Computed properties of Mg3SeTe2 (I-4m2)

This crystal was derived from Cd3SeTe2 (I-4m2; itself made from CdTe by substitution) by replacing Cd by Mg.

Method
Structure relaxed by PBEsol in our DFT code. Also run on that structure: the hybrid HSE06 (VASP). Relaxed separately: the machine-learned potential SevenNet-0.

Computing times, on virtual CPUs of a shared Intel Xeon (Granite Rapids) server
Method | k-points | One run
PBEsol (our DFT code) | 6×6×6 | 61 s on 1 CPU
HSE06 (VASP) | 3×3×3 | not given
SevenNet-0 | n/a | under 1 s on 1 CPU
One run is the wall time to compute the 6-atom cell from scratch, at fixed geometry with those k-points, plus any analysis of its bands, orbitals and charges, which differs between methods.

Spin-orbit coupling is left out of the properties listed below, though the crystal holds Te.

Properties
Property | Method and value
Band gap (eV) | PBEsol gives 2.09, HSE06 gives 3.04
Formation energy (eV/atom) | PBEsol gives −0.941, SevenNet-0 gives −1.005
Volume per atom (Å³) | PBEsol gives 30.79, SevenNet-0 gives 31.72
Mean static permittivity | PBEsol gives 7.9
Bulk modulus (GPa) | PBEsol gives 39, SevenNet-0 gives 38
Harmonic-mean electron mass (m_e) | PBEsol gives 0.186
Mean electronic permittivity | PBEsol gives 5.41
Shear modulus (GPa) | PBEsol gives 12, SevenNet-0 gives 14
Debye temperature from elasticity (K) | PBEsol gives 197, SevenNet-0 gives 210
Highest TO phonon at Γ (cm⁻¹) | PBEsol gives 294, SevenNet-0 gives 273

In PBEsol the gap is direct; the valence edge is mainly Te p.

Stability
At 0 K, PBEsol finds no imaginary vibration at the zone centre.

Structure
data_Mg3SeTe2
_symmetry_space_group_name_H-M 'I-4m2'
_symmetry_Int_Tables_number 119
_cell_length_a 4.448
_cell_length_b 4.448
_cell_length_c 18.677
_cell_angle_alpha 90
_cell_angle_beta 90
_cell_angle_gamma 90
loop_
_atom_site_label
_atom_site_fract_x
_atom_site_fract_y
_atom_site_fract_z
Se1 0.5 0 0.25
Mg1 0 0 0.1769
Mg2 0 0 0.5
Te1 0 0.5 0.0886